Computed properties of SbN3 (R3)

This crystal was derived from AsP3 (R3) by replacing As by Sb, then replacing P by N.

Method
Structure relaxed by r2SCAN in the program VASP. Also run on that structure: the hybrid HSE06 (VASP) and RPA@r2SCAN (VASP). Relaxed separately: PBEsol (VASP).

Computing times, on virtual CPUs of a shared Intel Xeon server
Method | k-points | One run
r2SCAN (VASP) | 13×13×13 | 3.7 min on 1 CPU
PBEsol (VASP) | 13×13×13 | 2.1 min on 1 CPU
HSEsol (VASP) | 7×7×7 | 7.1 min on 16 CPUs
HSE06 (VASP) | 7×7×7 | 8.1 min on 16 CPUs
RPA@r2SCAN (VASP) | n/a | 28 min on 8 CPUs
HSE06+BSE (VASP) | 13×13×13 | 3.5 h on 16 CPUs
One run is the wall time to compute the 4-atom cell from scratch, at fixed geometry with those k-points, plus any analysis of its bands, orbitals and charges, which differs between methods. The time of a method with +BSE in its name includes its semilocal bands and screening, but not the run whose gap it borrows. The RPA's time for a cell covers about twenty starts of its program, on the primitive cell and several k-meshes, which count as one run.

A machine-learned potential finds that this structure, once disturbed, distorts and gains at least 173 meV per atom. Spin-orbit coupling is left out of the properties listed below, though the crystal holds Sb. The RPA's numerical error is about 5 meV per atom in a crystal with a clear gap and 15 in one without, or at times three times that, so it doesn't resolve smaller differences. Optical values are for the mean permittivity over polarisations, from direct transitions, broadened by 0.1 eV or more, and lack excitons, local fields and phonons. They have a k-mesh of their own (32×32×32), which can leave them a few per cent off. The onset of absorption is not the band gap. In tests on known crystals, it was typically 23% too low in PBEsol and 8% too low in r2SCAN.

Structure
{"space_group": "R3 (No. 146, hexagonal axes)", "abc_angstrom": [7.359, 7.359, 3.275], "angles": [90, 90, 120], "sites": [["N", "9b", 0.6197, 0.0356, 0.0832], ["Sb", "3a", 0, 0, 0.0029]]}

Properties
Property | r2SCAN | HSE06 | PBEsol | RPA@r2SCAN
Band gap (eV) | 0.69 | 1.23 | 0.50 | n/a
Formation energy (eV/atom) | 1.038 | n/a | 0.835 | 1.256
Volume per atom (Å³) | 12.80 | n/a | 12.66 | n/a
Onset of strong absorption (10 per μm), in eV | 2.01 | n/a | 1.69 | n/a
Reflectance at 589 nm (%) | 39.8 | n/a | 44.7 | n/a
Refractive index at 589 nm | 4.27 | n/a | 3.73 | n/a

In r2SCAN the gap is indirect; the valence edge is mainly N p and Sb p; the conduction edge is mainly N p and Sb p. The machine-learned potential MACE-MPA-0 disagrees on the volume per atom, giving 14.39 Å³.

Stability
At 0 K, PBEsol finds no imaginary vibration at the zone centre. In r2SCAN it is unstable against its elements.